Relaxed structures: CdTe

Shear strain was applied to CdTe between [11-20] and [1-100]. The strain is the decrease of the right angle between them, in hundredths of a radian. Only the atoms relaxed in the strained cells.

CdTe (P63mc), relaxed in mBEEF (VASP):
{"group": "P6_3mc", "cell": {"a": 4.638, "c": 7.616}, "sites": [["Cd", "2b", "1/3", "2/3", 0.0003], ["Te", "2b", "1/3", "2/3", 0.374]]}

CdTe (P63mc), +1.5% shear strain between [11-20] and [1-100], relaxed in HSE06 (our DFT code):
{"group": "P2_1", "cell": {"a": 4.607, "b": 7.598, "c": 4.637, "beta": 119.35}, "sites": [["Cd", "2a", 0.3334, 0.0001, 0.666], ["Te", "2a", 0.3332, 0.6256, 0.6707]]}

CdTe (P63mc), +1.5% shear strain between [11-20] and [1-100], relaxed in PBEsol (VASP):
{"group": "P2_1", "cell": {"a": 4.556, "b": 7.521, "c": 4.585, "beta": 119.35}, "sites": [["Cd", "2a", 0.3334, 0, 0.6658], ["Te", "2a", 0.3333, 0.6257, 0.6711]]}

CdTe (P63mc), +1.5% shear strain between [11-20] and [1-100], relaxed in r2SCAN (our DFT code):
{"group": "P2_1", "cell": {"a": 4.602, "b": 7.595, "c": 4.632, "beta": 119.35}, "sites": [["Cd", "2a", 0.3334, 0.0001, 0.6658], ["Te", "2a", 0.3332, 0.6256, 0.6711]]}

CdTe (P63mc), +1.5% shear strain between [11-20] and [1-100], relaxed in mBEEF (VASP):
{"group": "P2_1", "cell": {"a": 4.608, "b": 7.616, "c": 4.638, "beta": 119.35}, "sites": [["Cd", "2a", 0.337, 0.9996, 0.6743], ["Te", "2a", 0.3305, 0.6261, 0.6642]]}

CdTe (P63mc), +1.5% shear strain between [11-20] and [1-100], relaxed in LDA (SIESTA):
{"group": "P2_1", "cell": {"a": 4.512, "b": 7.435, "c": 4.541, "beta": 119.35}, "sites": [["Cd", "2a", 0.3335, 0.0003, 0.6652], ["Te", "2a", 0.3331, 0.6254, 0.6718]]}

CdTe (P63mc), +3% shear strain between [11-20] and [1-100], relaxed in HSE06 (our DFT code):
{"group": "P2_1", "cell": {"a": 4.577, "b": 7.598, "c": 4.637, "beta": 118.71}, "sites": [["Cd", "2a", 0.3337, 0.0001, 0.6656], ["Te", "2a", 0.3329, 0.6256, 0.6745]]}

CdTe (P63mc), +3% shear strain between [11-20] and [1-100], relaxed in PBEsol (VASP):
{"group": "P2_1", "cell": {"a": 4.526, "b": 7.521, "c": 4.586, "beta": 118.71}, "sites": [["Cd", "2a", 0.3336, 0, 0.6646], ["Te", "2a", 0.3327, 0.6257, 0.6758]]}

CdTe (P63mc), +3% shear strain between [11-20] and [1-100], relaxed in r2SCAN (our DFT code):
{"group": "P2_1", "cell": {"a": 4.572, "b": 7.595, "c": 4.632, "beta": 118.71}, "sites": [["Cd", "2a", 0.3337, 0, 0.6653], ["Te", "2a", 0.3329, 0.6257, 0.6749]]}

CdTe (P63mc), +3% shear strain between [11-20] and [1-100], relaxed in mBEEF (VASP):
{"group": "P2_1", "cell": {"a": 4.578, "b": 7.616, "c": 4.639, "beta": 118.71}, "sites": [["Cd", "2a", 0.3381, 0.9996, 0.6675], ["Te", "2a", 0.3292, 0.6261, 0.6732]]}

CdTe (P63mc), +3% shear strain between [11-20] and [1-100], relaxed in LDA (SIESTA):
{"group": "P2_1", "cell": {"a": 4.483, "b": 7.435, "c": 4.542, "beta": 118.71}, "sites": [["Cd", "2a", 0.3339, 0.0003, 0.664], ["Te", "2a", 0.3326, 0.6254, 0.6766]]}

CdTe (P63mc), +4.5% shear strain between [11-20] and [1-100], relaxed in HSE06 (our DFT code):
{"group": "P2_1", "cell": {"a": 4.547, "b": 7.598, "c": 4.638, "beta": 118.05}, "sites": [["Cd", "2a", 0.3342, 0.0001, 0.6652], ["Te", "2a", 0.3321, 0.6256, 0.6782]]}

CdTe (P63mc), +4.5% shear strain between [11-20] and [1-100], relaxed in PBEsol (VASP):
{"group": "P2_1", "cell": {"a": 4.496, "b": 7.521, "c": 4.586, "beta": 118.05}, "sites": [["Cd", "2a", 0.3341, 0, 0.6643], ["Te", "2a", 0.3321, 0.6257, 0.6796]]}

CdTe (P63mc), +4.5% shear strain between [11-20] and [1-100], relaxed in r2SCAN (our DFT code):
{"group": "P2_1", "cell": {"a": 4.542, "b": 7.595, "c": 4.633, "beta": 118.05}, "sites": [["Cd", "2a", 0.3343, 0, 0.6643], ["Te", "2a", 0.332, 0.6257, 0.6794]]}

CdTe (P63mc), +4.5% shear strain between [11-20] and [1-100], relaxed in AM05 (Quantum ESPRESSO):
{"group": "P2_1", "cell": {"a": 4.525, "b": 7.565, "c": 4.616, "beta": 118.05}, "sites": [["Cd", "2a", 0.3341, 0, 0.6644], ["Te", "2a", 0.3322, 0.6257, 0.679]]}

CdTe (P63mc), +4.5% shear strain between [11-20] and [1-100], relaxed in mBEEF (VASP):
{"group": "P2_1", "cell": {"a": 4.548, "b": 7.616, "c": 4.639, "beta": 118.05}, "sites": [["Cd", "2a", 0.3365, 0.9994, 0.6619], ["Te", "2a", 0.3303, 0.6263, 0.6805]]}

CdTe (P63mc), +4.5% shear strain between [11-20] and [1-100], relaxed in B1WC (VASP):
{"group": "P2_1", "cell": {"a": 4.487, "b": 7.484, "c": 4.577, "beta": 118.05}, "sites": [["Cd", "2a", 0.334, 0.0003, 0.6644], ["Te", "2a", 0.3322, 0.6254, 0.6795]]}

CdTe (P63mc), +4.5% shear strain between [11-20] and [1-100], relaxed in LDA (SIESTA):
{"group": "P2_1", "cell": {"a": 4.453, "b": 7.435, "c": 4.543, "beta": 118.05}, "sites": [["Cd", "2a", 0.3347, 0.0002, 0.6622], ["Te", "2a", 0.3315, 0.6255, 0.6818]]}
